Relaxed structures: WO3

In WO3, one W atom in 8 (site 2 of 2) was replaced by Ni or Ge. All runs used one cell of 32 atoms, in which the atoms and the lattice relaxed.

Ni substituting for W (site 2 of 2) in WO3 (P21/c), 1 in 8, spin-polarized, relaxed in r2SCAN:
32
Lattice="-0.0175 7.273 -0.0815 0.0743 -0.0821 7.6079 7.4215 -0.0163 -0.0442" pbc="T T T"
O 5.196 6.953 -0.064
O 1.607 3.848 -0.031
O 2.199 7.039 0.036
O 0.055 7 1.427
O 5.866 1.724 1.472
O 1.647 1.802 1.547
O 3.793 3.468 1.517
W 5.621 3.602 1.543
Ni 1.826 -0.009 1.863
W 5.393 0.026 2.141
W 1.873 3.592 2.071
O 2.027 5.438 2.057
O 5.474 5.456 2.073
O 3.645 0.255 2.225
O 0.012 3.751 2.191
O 1.474 0.223 3.716
O 5.354 3.269 3.667
O 5.823 0.282 3.832
O 2.233 3.329 3.793
W 5.782 3.534 5.348
O 5.909 5.395 5.297
O 3.67 6.934 5.334
W 1.678 -0.04 5.438
O 0.12 3.22 5.355
O 1.6 5.39 5.438
W 5.394 7.179 5.82
W 2.077 3.566 5.881
O 3.83 3.899 5.903
O 7.421 0.193 5.974
O 2.243 1.699 5.954
O 5.317 1.769 5.961
O 6.015 3.834 7.457

Ni substituting for W (site 2 of 2) in WO3 (P21/c), 1 in 8, spin-polarized, relaxed in PBEsol:
32
Lattice="-0.0244 7.4244 -0.0319 0.0899 -0.032 7.608 7.408 -0.0239 -0.029" pbc="T T T"
O 1.55 3.763 0.007
O 5.369 7.089 -0.021
O 2.098 0.032 0.088
O 3.717 3.728 1.544
O 5.576 1.826 1.561
W 5.581 3.678 1.597
O 7.42 -0.02 1.669
O 1.865 1.865 1.759
Ni 1.859 0.012 1.873
O 1.844 5.58 1.906
O 3.716 0.009 2.064
W 1.869 3.746 2.066
O 5.569 5.517 2.126
W 5.551 7.391 2.05
O 7.401 3.657 2.152
O 1.687 0.083 3.731
O 5.295 3.397 3.704
O 5.743 0.24 3.844
O 2.183 3.663 3.834
O 0.089 3.395 5.378
W 5.692 3.514 5.422
O 5.859 5.505 5.377
W 1.811 -0.017 5.489
O 3.695 7.134 5.524
O 1.61 5.567 5.669
O 2.204 1.822 5.811
W 5.53 7.237 5.831
O 7.447 0.249 5.875
O 5.335 1.803 5.931
W 2.016 3.691 5.886
O 3.8 3.985 5.947
O 5.965 3.916 7.485

Ge substituting for W (site 2 of 2) in WO3 (P21/c), 1 in 8, spin-polarized, relaxed in r2SCAN:
32
Lattice="0.0444 7.3762 0.0369 0.0874 0.0371 7.5627 7.5766 0.0438 -0.0323" pbc="T T T"
O 5.43 0.327 0.004
O 1.666 3.74 0.023
O 3.812 3.713 1.56
O 5.687 5.602 1.611
O 0.052 0.049 1.661
W 5.575 3.719 1.65
O 2 1.85 1.838
Ge 1.929 0.024 1.856
O 1.996 5.57 1.887
W 1.802 3.706 2.074
O 7.589 3.74 2.142
W 5.94 7.41 2.086
O 5.636 1.881 2.167
O 3.843 7.38 2.2
O 1.633 0.033 3.731
O 5.501 4.001 3.732
O 2.218 3.683 3.828
O 6.044 7.133 3.83
O 3.825 0.314 5.395
O 6.041 1.894 5.373
W 5.976 3.726 5.422
O 0.139 4.012 5.398
W 1.727 0.04 5.51
O 1.712 1.88 5.745
O 2.318 5.605 5.724
O 3.938 3.451 5.945
W 2.198 3.737 5.866
O 5.513 5.571 5.947
O 7.645 7.179 5.915
W 5.565 7.409 5.864
O 2.248 0.054 7.543
O 6.092 3.506 7.512

Ge substituting for W (site 2 of 2) in WO3 (P21/c), 1 in 8, spin-polarized, relaxed in HSE06 (doubtful):
32
Lattice="0.0108 7.3725 0.006 0.0773 0.0046 7.6547 7.6808 0.0089 -0.044" pbc="T T T"
O 2.045 0.005 -0.006
O 5.621 0.204 -0.006
W 5.606 3.69 1.659
O 5.732 5.569 1.679
O 0.052 0.013 1.822
O 3.862 3.693 1.811
Ge 1.941 0.005 1.898
O 1.993 1.835 1.86
O 7.683 3.693 1.904
O 1.989 5.546 1.872
O 5.727 1.836 2.07
W 1.776 3.689 2.073
O 3.854 7.371 2.071
W 6.004 7.374 2.089
O 5.812 3.888 3.746
O 1.774 0.007 3.781
O 1.996 3.681 3.845
O 5.968 7.185 3.834
O 6.025 1.846 5.511
W 6.058 3.685 5.48
O 3.871 0.194 5.604
W 1.747 7.371 5.553
O 3.957 3.507 5.743
O 0.117 3.886 5.67
O 1.811 1.833 5.793
O 2.204 5.568 5.773
O 7.71 7.196 5.802
W 2.22 3.69 5.901
O 5.64 5.525 5.895
W 5.598 7.37 5.915
O 5.895 3.517 7.578
O 2.015 3.703 7.646
